Relaxed structures: Ba4Ag2N

Films of Ba4Ag2N with (010) faces were cut to different thicknesses. Each has the bulk's composition, and bare surfaces. Indices refer to the conventional cell of the ordered crystal (P21/m). The in-plane lattice was held at the bulk's, and all atoms relaxed.

Ba4Ag2N (P21/m), relaxed in PBEsol:
{"group": "P2_1/m", "cell": {"a": 7.666, "b": 7.651, "c": 9.314, "beta": 107.8}, "sites": [["Ag", "2e", 0.2492, 0.75, 0.439], ["Ag", "2e", 0.2813, 0.75, 0.9444], ["Ba", "2e", 0.077, 0.25, 0.369], ["Ba", "2e", 0.0882, 0.25, 0.9233], ["Ba", "4f", 0.479, 0.0099, 0.251], ["N", "2e", 0.261, 0.25, 0.1934]]}

The (010) surface of Ba4Ag2N (P21/m), 3.8 Å film, relaxed in r2SCAN (doubtful: the cells may differ in a second way, such as a distortion that only some of them made, so their differences needn't come from the stated change):
7
Lattice="9.4422 0.0083 0 -2.3676 7.5095 0 0 0 16.6715" pbc="T T F"
Ba 6.556 4.095 6.402
Ba 0.314 0.188 8.336
Ag 6.744 1.524 8.336
Ag 4.146 2.345 8.336
N 6.131 5.561 8.336
Ba 3.607 5.88 8.336
Ba 6.556 4.095 10.27

The (010) surface of Ba4Ag2N (P21/m), 3.8 Å film, relaxed in PBEsol (doubtful: the cells may differ in a second way, such as a distortion that only some of them made, so their differences needn't come from the stated change):
7
Lattice="9.3121 -0.001 0 -2.3422 7.3008 0 0 0 16.6715" pbc="T T F"
Ba 6.438 3.961 6.417
Ba 0.333 0.23 8.336
Ag 6.678 1.472 8.336
Ag 4.092 2.251 8.336
N 6.047 5.416 8.336
Ba 3.538 5.699 8.336
Ba 6.438 3.961 10.255

The (010) surface of Ba4Ag2N (P21/m), 7.7 Å film, relaxed in r2SCAN (doubtful: the cells may differ in a second way, such as a distortion that only some of them made, so their differences needn't come from the stated change):
14
Lattice="9.4422 0.0083 0 -2.3676 7.5095 0 0 0 20.4978" pbc="T T F"
Ba 6.116 2.925 7.006
Ba 3.541 6.005 7.82
Ba -1.979 6.893 7.873
N 5.838 5.062 8.106
Ag 4.141 1.098 9.448
Ag 6.971 1.013 9.885
Ba 1.087 3.087 9.952
Ba 5.988 4.431 10.546
Ag 0.103 6.505 10.613
Ag 2.933 6.419 11.05
N 1.237 2.456 12.392
Ba 9.054 0.625 12.625
Ba 3.533 1.513 12.678
Ba 0.958 4.593 13.491

The (010) surface of Ba4Ag2N (P21/m), 7.7 Å film, relaxed in PBEsol (doubtful: the cells may differ in a second way, such as a distortion that only some of them made, so their differences needn't come from the stated change):
14
Lattice="9.3121 -0.001 0 -2.3422 7.3008 0 0 0 20.4978" pbc="T T F"
Ba 6.085 2.784 7.041
Ba 3.48 5.767 7.875
Ba -1.956 6.747 7.937
N 5.781 4.895 8.126
Ag 4.093 1.079 9.448
Ag 6.908 0.94 9.862
Ba 1.046 3.034 9.961
Ba 5.924 4.266 10.537
Ag 0.062 6.36 10.636
Ag 2.876 6.221 11.049
N 1.189 2.405 12.371
Ba 8.925 0.553 12.56
Ba 3.49 1.532 12.623
Ba 0.885 4.515 13.457

The (010) surface of Ba4Ag2N (P21/m), 11.5 Å film, relaxed in r2SCAN (doubtful: the cells may differ in a second way, such as a distortion that only some of them made, so their differences needn't come from the stated change):
21
Lattice="9.4422 0.0083 0 -2.3676 7.5095 0 0 0 24.3241" pbc="T T F"
Ba 5.825 3.71 6.438
N 5.89 5.471 8.054
Ba -1.566 6.958 8.12
Ba 3.776 6.821 8.421
Ag 3.771 1.825 8.685
Ag 8.029 2.019 8.675
Ba 1.227 3.61 10.195
Ba 5.901 4.081 10.167
Ba 3.262 0.656 12.162
Ba 8.593 0.797 12.162
N 1.252 2.127 12.162
Ag -1.139 5.517 12.162
Ag 3.534 5.734 12.162
Ba 1.227 3.61 14.129
Ba 5.901 4.081 14.157
Ag 3.771 1.825 15.639
Ag 8.029 2.019 15.649
Ba 3.776 6.821 15.903
Ba -1.566 6.958 16.204
N 5.89 5.471 16.27
Ba 5.825 3.71 17.886

The (010) surface of Ba4Ag2N (P21/m), 11.5 Å film, relaxed in PBEsol (doubtful: the cells may differ in a second way, such as a distortion that only some of them made, so their differences needn't come from the stated change):
21
Lattice="9.3121 -0.001 0 -2.3422 7.3008 0 0 0 24.3241" pbc="T T F"
Ba 5.779 3.567 6.58
N 5.804 5.304 8.183
Ba -1.516 6.748 8.398
Ba 3.72 6.637 8.561
Ag 3.672 1.782 8.724
Ag 7.961 1.988 8.748
Ba 1.207 3.559 10.244
Ba 5.78 3.892 10.247
Ba 3.244 0.648 12.162
Ba 8.407 0.789 12.162
N 1.219 2.049 12.162
Ag -1.16 5.367 12.162
Ag 3.483 5.582 12.162
Ba 1.207 3.559 14.08
Ba 5.78 3.892 14.077
Ag 3.672 1.782 15.6
Ag 7.961 1.988 15.576
Ba 3.72 6.637 15.763
Ba -1.516 6.748 15.926
N 5.804 5.304 16.141
Ba 5.779 3.567 17.744
